Relaxed structures: ZrTaC2

One point defect at a time was put into ZrTaC2: C vacancy; Zr vacancy; Ta vacancy. The perfect cell has 28 atoms. Its lattice was held, and the atoms relaxed.

A neutral C vacancy in ZrTaC2 (R-3m), 28-atom cell, relaxed in PBEsol (VASP):
{"group": "R3", "cell": {"a": 8.493, "c": 15.816}, "sites": [["C", "3a", 0, 0, 0.9595], ["C", "9b", 0.0462, 0.2381, 0.6265], ["C", "9b", 0.0484, 0.2392, 0.1355], ["C", "9b", 0.1398, 0.7126, 0.9597], ["C", "9b", 0.1418, 0.7148, 0.4686], ["Ta", "3a", 0, 0, 0.2134], ["Ta", "9b", 0.0447, 0.2379, 0.8802], ["Ta", "9b", 0.1316, 0.7131, 0.2175], ["Zr", "3a", 0, 0, 0.7145], ["Zr", "9b", 0.046, 0.2432, 0.378], ["Zr", "9b", 0.1418, 0.713, 0.7153]]}

A neutral Zr vacancy in ZrTaC2 (R-3m), 28-atom cell, relaxed in PBEsol (VASP):
{"group": "R-3", "cell": {"a": 8.493, "c": 15.816}, "sites": [["C", "6c", 0, 0, 0.245], ["C", "18f", 0.0449, 0.2372, 0.4203], ["C", "18f", 0.0484, 0.2425, 0.9095], ["Ta", "3b", 0, 0, 0.5], ["Ta", "18f", 0.0493, 0.2328, 0.1631], ["Zr", "18f", 0.0493, 0.2432, 0.6666]]}

A neutral Ta vacancy in ZrTaC2 (R-3m), 28-atom cell, relaxed in PBEsol (VASP):
{"group": "R-3", "cell": {"a": 8.493, "c": 15.816}, "sites": [["C", "6c", 0, 0, 0.2523], ["C", "18f", 0.0454, 0.2378, 0.412], ["C", "18f", 0.0501, 0.2522, 0.9196], ["Ta", "18f", 0.0502, 0.243, 0.667], ["Zr", "3b", 0, 0, 0.5], ["Zr", "18f", 0.0507, 0.2351, 0.1629]]}
